Relaxed structures: Sr2HfTiO6

In Sr2HfTiO6, every Hf atom was replaced by Zr or Sn. Each began in the structure of Sr2HfTiO6, and the atoms and the lattice relaxed within its symmetry.

Sr2HfTiO6 (P4/mmm), unstable to distortion according to a learned potential, relaxed in revTPSS (VASP):
{"group": "P4/mmm", "cell": {"a": 4.04, "c": 8.024}, "sites": [["Hf", "1d", 0.5, 0.5, 0.5], ["O", "2e", 0, 0.5, 0.5], ["O", "2f", 0, 0.5, 0], ["O", "2h", 0.5, 0.5, 0.241], ["Sr", "2g", 0, 0, 0.2389], ["Ti", "1c", 0.5, 0.5, 0]]}

Sr2SnTiO6 (P4/mmm), unstable to distortion according to a learned potential, relaxed in revTPSS (VASP):
{"group": "P4/mmm", "cell": {"a": 4.022, "c": 8.005}, "sites": [["O", "2e", 0, 0.5, 0.5], ["O", "2f", 0, 0.5, 0], ["O", "2h", 0.5, 0.5, 0.2413], ["Sn", "1d", 0.5, 0.5, 0.5], ["Sr", "2g", 0, 0, 0.2404], ["Ti", "1c", 0.5, 0.5, 0]]}
